Relaxed structures: Mg2Al2Se5

In Mg2Al2Se5, every Al atom was replaced by Ga or In. Each began in the structure of Mg2Al2Se5, and the atoms and the lattice relaxed within its symmetry.

Mg2Al2Se5 (P-3m1), relaxed in r2SCAN+D3(BJ) (VASP):
{"group": "P-3m1", "cell": {"a": 3.859, "c": 15.991}, "sites": [["Al", "2d", "1/3", "2/3", 0.6702], ["Mg", "2d", "1/3", "2/3", 0.0988], ["Se", "1a", 0, 0, 0], ["Se", "2d", "1/3", "2/3", 0.3955], ["Se", "2d", "1/3", "2/3", 0.8128]]}

Mg2Al2Se5 (P-3m1), relaxed in r2SCAN+D4 (VASP):
{"group": "P-3m1", "cell": {"a": 3.867, "c": 16.072}, "sites": [["Al", "2d", "1/3", "2/3", 0.6714], ["Mg", "2d", "1/3", "2/3", 0.0986], ["Se", "1a", 0, 0, 0], ["Se", "2d", "1/3", "2/3", 0.394], ["Se", "2d", "1/3", "2/3", 0.8134]]}

Mg2Al2Se5 (P-3m1), relaxed in LDA (SIESTA):
{"group": "P-3m1", "cell": {"a": 3.856, "c": 15.844}, "sites": [["Al", "2d", "1/3", "2/3", 0.6673], ["Mg", "2d", "1/3", "2/3", 0.1], ["Se", "1a", 0, 0, 0], ["Se", "2d", "1/3", "2/3", 0.4006], ["Se", "2d", "1/3", "2/3", 0.8119]]}

Mg2Ga2Se5 (P-3m1), relaxed in rev-vdW-DF2 (VASP):
{"group": "P-3m1", "cell": {"a": 3.912, "c": 16.035}, "sites": [["Ga", "2d", "1/3", "2/3", 0.669], ["Mg", "2d", "1/3", "2/3", 0.0996], ["Se", "1a", 0, 0, 0], ["Se", "2d", "1/3", "2/3", 0.4], ["Se", "2d", "1/3", "2/3", 0.8147]]}

Mg2Ga2Se5 (P-3m1), relaxed in r2SCAN+D4 (VASP):
{"group": "P-3m1", "cell": {"a": 3.881, "c": 15.974}, "sites": [["Ga", "2d", "1/3", "2/3", 0.6695], ["Mg", "2d", "1/3", "2/3", 0.0994], ["Se", "1a", 0, 0, 0], ["Se", "2d", "1/3", "2/3", 0.3979], ["Se", "2d", "1/3", "2/3", 0.814]]}

Mg2Ga2Se5 (P-3m1), relaxed in LDA (SIESTA):
{"group": "P-3m1", "cell": {"a": 3.874, "c": 15.772}, "sites": [["Ga", "2d", "1/3", "2/3", 0.6662], ["Mg", "2d", "1/3", "2/3", 0.1006], ["Se", "1a", 0, 0, 0], ["Se", "2d", "1/3", "2/3", 0.4036], ["Se", "2d", "1/3", "2/3", 0.8132]]}

Mg2In2Se5 (P-3m1), relaxed in rev-vdW-DF2 (VASP):
{"group": "P-3m1", "cell": {"a": 4.048, "c": 16.462}, "sites": [["In", "2d", "1/3", "2/3", 0.6707], ["Mg", "2d", "1/3", "2/3", 0.096], ["Se", "1a", 0, 0, 0], ["Se", "2d", "1/3", "2/3", 0.4063], ["Se", "2d", "1/3", "2/3", 0.8242]]}

Mg2In2Se5 (P-3m1), relaxed in r2SCAN+D4 (VASP):
{"group": "P-3m1", "cell": {"a": 4.022, "c": 16.486}, "sites": [["In", "2d", "1/3", "2/3", 0.6731], ["Mg", "2d", "1/3", "2/3", 0.0952], ["Se", "1a", 0, 0, 0], ["Se", "2d", "1/3", "2/3", 0.4022], ["Se", "2d", "1/3", "2/3", 0.8245]]}

Mg2In2Se5 (P-3m1), relaxed in LDA (SIESTA):
{"group": "P-3m1", "cell": {"a": 4.005, "c": 16.165}, "sites": [["In", "2d", "1/3", "2/3", 0.6682], ["Mg", "2d", "1/3", "2/3", 0.097], ["Se", "1a", 0, 0, 0], ["Se", "2d", "1/3", "2/3", 0.4098], ["Se", "2d", "1/3", "2/3", 0.823]]}

Mg2Ga2Se5 (P-3m1), held on the lattice of Mg2Al2Se5, relaxed in r2SCAN+D3(BJ) (VASP):
{"group": "P-3m1", "cell": {"a": 3.859, "c": 15.993}, "sites": [["Ga", "2d", "1/3", "2/3", 0.6702], ["Mg", "2d", "1/3", "2/3", 0.0991], ["Se", "1a", 0, 0, 0], ["Se", "2d", "1/3", "2/3", 0.3977], ["Se", "2d", "1/3", "2/3", 0.8142]]}

Mg2Ga2Se5 (P-3m1), held on the lattice of Mg2Al2Se5, relaxed in rev-vdW-DF2 (VASP):
{"group": "P-3m1", "cell": {"a": 3.893, "c": 16.054}, "sites": [["Ga", "2d", "1/3", "2/3", 0.669], ["Mg", "2d", "1/3", "2/3", 0.0996], ["Se", "1a", 0, 0, 0], ["Se", "2d", "1/3", "2/3", 0.4004], ["Se", "2d", "1/3", "2/3", 0.8143]]}

Mg2Ga2Se5 (P-3m1), held on the lattice of Mg2Al2Se5, relaxed in r2SCAN+D4 (VASP):
{"group": "P-3m1", "cell": {"a": 3.867, "c": 16.075}, "sites": [["Ga", "2d", "1/3", "2/3", 0.6716], ["Mg", "2d", "1/3", "2/3", 0.0988], ["Se", "1a", 0, 0, 0], ["Se", "2d", "1/3", "2/3", 0.3959], ["Se", "2d", "1/3", "2/3", 0.815]]}

Mg2Ga2Se5 (P-3m1), held on the lattice of Mg2Al2Se5, relaxed in LDA (SIESTA):
{"group": "P-3m1", "cell": {"a": 3.856, "c": 15.843}, "sites": [["Ga", "2d", "1/3", "2/3", 0.6668], ["Mg", "2d", "1/3", "2/3", 0.1004], ["Se", "1a", 0, 0, 0], ["Se", "2d", "1/3", "2/3", 0.4032], ["Se", "2d", "1/3", "2/3", 0.8131]]}
